Relaxed structures: TaIrRhZn

In TaIrRhZn, a fraction x of the Ta atoms was replaced by V. Every composition used one cell of 12 atoms with 3 of these sites, and the atoms and the lattice relaxed.

TaIrRhZn (Imm2), relaxed in r2SCAN (our DFT code):
{"group": "Imm2", "cell": {"a": 4.097, "b": 4.101, "c": 6.984}, "sites": [["Ir", "2b", 0, 0.5, 0.25], ["Rh", "2b", 0, 0.5, 0.75], ["Ta", "2a", 0, 0, 0], ["Zn", "2a", 0, 0, 0.5]]}

TaIrRhZn (Imm2), relaxed in PBEsol (our DFT code):
{"group": "Imm2", "cell": {"a": 4.062, "b": 4.067, "c": 7.011}, "sites": [["Ir", "2b", 0, 0.5, 0.2499], ["Rh", "2b", 0, 0.5, 0.7501], ["Ta", "2a", 0, 0, 0], ["Zn", "2a", 0, 0, 0.5]]}

TaIrRhZn (Imm2), relaxed in vdW-DF2 (VASP):
{"group": "Imm2", "cell": {"a": 4.23, "b": 4.237, "c": 7.212}, "sites": [["Ir", "2b", 0, 0.5, 0.2499], ["Rh", "2b", 0, 0.5, 0.7501], ["Ta", "2a", 0, 0, 0], ["Zn", "2a", 0, 0, 0.5]]}

TaIrRhZn (Imm2), relaxed in r2SCAN+D3(BJ) (our DFT code):
{"group": "Imm2", "cell": {"a": 4.076, "b": 4.08, "c": 6.969}, "sites": [["Ir", "2b", 0, 0.5, 0.25], ["Rh", "2b", 0, 0.5, 0.75], ["Ta", "2a", 0, 0, 0], ["Zn", "2a", 0, 0, 0.5]]}

TaIrRhZn (Imm2), relaxed in HSE06 (our DFT code):
{"group": "Imm2", "cell": {"a": 4.105, "b": 4.108, "c": 6.937}, "sites": [["Ir", "2b", 0, 0.5, 0.25], ["Rh", "2b", 0, 0.5, 0.75], ["Ta", "2a", 0, 0, 0], ["Zn", "2a", 0, 0, 0.5]]}

Ta2VIr3Rh3Zn3 (Imm2), relaxed in PBEsol (our DFT code):
{"group": "Imm2", "cell": {"a": 4.035, "b": 12.09, "c": 6.928}, "sites": [["Ir", "2b", 0, 0.5, 0.7382], ["Ir", "4d", 0, 0.1642, 0.756], ["Rh", "2b", 0, 0.5, 0.262], ["Rh", "4d", 0, 0.165, 0.2441], ["Ta", "4d", 0, 0.3365, 0], ["V", "2a", 0, 0, 0.9999], ["Zn", "2a", 0, 0, 0.499], ["Zn", "4d", 0, 0.3315, 0.5004]]}

Ta2VIr3Rh3Zn3 (Imm2), relaxed in vdW-DF2 (VASP):
{"group": "Imm2", "cell": {"a": 4.203, "b": 12.594, "c": 7.137}, "sites": [["Ir", "2b", 0, 0.5, 0.7406], ["Ir", "4d", 0, 0.1645, 0.7548], ["Rh", "2b", 0, 0.5, 0.2602], ["Rh", "4d", 0, 0.1649, 0.2449], ["Ta", "4d", 0, 0.3359, 0], ["V", "2a", 0, 0, 0.9998], ["Zn", "2a", 0, 0, 0.4991], ["Zn", "4d", 0, 0.3323, 0.5004]]}

Ta2VIr3Rh3Zn3 (Imm2), relaxed in r2SCAN+D3(BJ) (our DFT code):
{"group": "Imm2", "cell": {"a": 4.054, "b": 12.138, "c": 6.868}, "sites": [["Ir", "2b", 0, 0.5, 0.7373], ["Ir", "4d", 0, 0.1641, 0.7564], ["Rh", "2b", 0, 0.5, 0.2629], ["Rh", "4d", 0, 0.1649, 0.2436], ["Ta", "4d", 0, 0.3369, 0], ["V", "2a", 0, 0, 0.9999], ["Zn", "2a", 0, 0, 0.4989], ["Zn", "4d", 0, 0.3309, 0.5004]]}

Ta2VIr3Rh3Zn3 (Imm2), relaxed in HSE06 (our DFT code):
{"group": "Imm2", "cell": {"a": 4.081, "b": 12.214, "c": 6.837}, "sites": [["Ir", "2b", 0, 0.5, 0.737], ["Ir", "4d", 0, 0.164, 0.7566], ["Rh", "2b", 0, 0.5, 0.263], ["Rh", "4d", 0, 0.165, 0.2435], ["Ta", "4d", 0, 0.3369, 0.0001], ["V", "2a", 0, 0, 0.9999], ["Zn", "2a", 0, 0, 0.4987], ["Zn", "4d", 0, 0.3309, 0.5005]]}

TaV2Ir3Rh3Zn3 (Imm2), relaxed in PBEsol (our DFT code):
{"group": "Imm2", "cell": {"a": 3.995, "b": 11.979, "c": 6.865}, "sites": [["Ir", "2a", 0, 0, 0.7609], ["Ir", "4d", 0, 0.331, 0.7446], ["Rh", "2a", 0, 0, 0.2392], ["Rh", "4d", 0, 0.3317, 0.2555], ["Ta", "2b", 0, 0.5, 0.0001], ["V", "4d", 0, 0.1699, 0.9999], ["Zn", "2b", 0, 0.5, 0.5009], ["Zn", "4d", 0, 0.1657, 0.4995]]}

TaV2Ir3Rh3Zn3 (Imm2), relaxed in HSE06 (our DFT code):
{"group": "Imm2", "cell": {"a": 4.045, "b": 12.115, "c": 6.754}, "sites": [["Ir", "2a", 0, 0, 0.7617], ["Ir", "4d", 0, 0.3308, 0.7443], ["Rh", "2a", 0, 0, 0.2387], ["Rh", "4d", 0, 0.3316, 0.2557], ["Ta", "2b", 0, 0.5, 0.0003], ["V", "4d", 0, 0.1699, 0.9998], ["Zn", "2b", 0, 0.5, 0.501], ["Zn", "4d", 0, 0.1652, 0.4994]]}

VIrRhZn (Imm2), relaxed in r2SCAN (our DFT code):
{"group": "Imm2", "cell": {"a": 3.991, "b": 3.993, "c": 6.766}, "sites": [["Ir", "2b", 0, 0.5, 0.25], ["Rh", "2b", 0, 0.5, 0.75], ["V", "2a", 0, 0, 0], ["Zn", "2a", 0, 0, 0.5]]}

VIrRhZn (Imm2), relaxed in PBEsol (our DFT code):
{"group": "Imm2", "cell": {"a": 3.949, "b": 3.95, "c": 6.819}, "sites": [["Ir", "2b", 0, 0.5, 0.2499], ["Rh", "2b", 0, 0.5, 0.75], ["V", "2a", 0, 0, 0.0001], ["Zn", "2a", 0, 0, 0.5]]}

VIrRhZn (started in Imm2), relaxed in vdW-DF2 (VASP):
{"group": "I-4m2", "cell": {"a": 4.118, "c": 7.029}, "sites": [["Ir", "2d", 0, 0.5, 0.75], ["Rh", "2c", 0, 0.5, 0.25], ["V", "2a", 0, 0, 0], ["Zn", "2b", 0, 0, 0.5]]}

VIrRhZn (Imm2), relaxed in HSE06 (our DFT code):
{"group": "Imm2", "cell": {"a": 4.003, "b": 4.006, "c": 6.675}, "sites": [["Ir", "2b", 0, 0.5, 0.25], ["Rh", "2b", 0, 0.5, 0.75], ["V", "2a", 0, 0, 0], ["Zn", "2a", 0, 0, 0.5]]}
